Computed properties of PtPd3Si4 (R3)

This crystal was modelled from PtNi3Si4 (R3; itself made from NiSi by substitution) by replacing Ni by Pd.

Method
Structure relaxed by PBEsol in the program VASP. Relaxed separately: the machine-learned potential MACE-MPA-0.

Computing times, on virtual CPUs of a shared server
Method | k-points | One run
PBEsol (VASP) | 8×8×8 | 2.6 min on 1 CPU
r2SCAN (VASP) | 8×8×8 | 4.4 min on 4 CPUs
MACE-MPA-0 | n/a | under 1 s on 1 CPU
One run is the wall time to compute the 8-atom cell from scratch, at fixed geometry with those k-points, plus any analysis of its bands, orbitals and charges, which differs between methods.

The density of states is a broadened average over interpolated bands, and can be 20% or more from the value at the Fermi level itself.

Structure
data_PtPd3Si4
_symmetry_space_group_name_H-M 'R3'
_symmetry_Int_Tables_number 146
_cell_length_a 6.841
_cell_length_b 6.841
_cell_length_c 8.398
_cell_angle_alpha 90
_cell_angle_beta 90
_cell_angle_gamma 120
loop_
_atom_site_label
_atom_site_fract_x
_atom_site_fract_y
_atom_site_fract_z
Si1 0.1032 0.3897 0.0545
Si2 0 0 0.8382
Pd1 0.0546 0.6073 0.2743
Pt1 0 0 0.1754

Properties
Property | Method and value
Formation energy (eV/atom) | PBEsol gives −0.463, MACE-MPA-0 gives −0.420
Volume per atom (Å³) | PBEsol gives 14.18, MACE-MPA-0 gives 14.35
Bulk modulus (GPa) | MACE-MPA-0 gives 122
Density of states at E_F (states/eV per atom) | PBEsol gives 0.35

It has no band gap in PBEsol.

Stability
At 0 K, MACE-MPA-0 finds no imaginary vibration in a supercell of 64 atoms.